Relaxed structures: MnCo2Ge

In MnCo2Ge, one Ge atom in 8 was replaced by Mg, Cr or Pd. All runs used one cell of 32 atoms, in which the atoms and the lattice relaxed.

Mg substituting for Ge in MnCo2Ge (Fm-3m), 1 in 8, spin-polarized, relaxed in PBEsol:
{"group": "Fm-3m", "cell": {"a": 11.318}, "sites": [["Co", "32f", 0.1247, 0.1247, 0.1247], ["Co", "32f", 0.1279, 0.1279, 0.3721], ["Ge", "4a", 0, 0, 0], ["Ge", "24d", 0, 0.25, 0.25], ["Mg", "4b", 0, 0, 0.5], ["Mn", "8c", 0.25, 0.25, 0.25], ["Mn", "24e", 0, 0, 0.2516]]}

Cr substituting for Ge in MnCo2Ge (Fm-3m), 1 in 8, spin-polarized, relaxed in PBEsol:
{"group": "Fm-3m", "cell": {"a": 11.303}, "sites": [["Co", "32f", 0.1238, 0.1238, 0.3762], ["Co", "32f", 0.125, 0.125, 0.125], ["Cr", "4b", 0, 0, 0.5], ["Ge", "4a", 0, 0, 0], ["Ge", "24d", 0, 0.25, 0.25], ["Mn", "8c", 0.25, 0.25, 0.25], ["Mn", "24e", 0, 0, 0.2509]]}

Pd substituting for Ge in MnCo2Ge (Fm-3m), 1 in 8, spin-polarized, relaxed in PBEsol:
{"group": "Fm-3m", "cell": {"a": 11.309}, "sites": [["Co", "32f", 0.1243, 0.1243, 0.1243], ["Co", "32f", 0.1301, 0.1301, 0.3699], ["Ge", "4a", 0, 0, 0], ["Ge", "24d", 0, 0.25, 0.25], ["Mn", "8c", 0.25, 0.25, 0.25], ["Mn", "24e", 0, 0, 0.2553], ["Pd", "4b", 0, 0, 0.5]]}
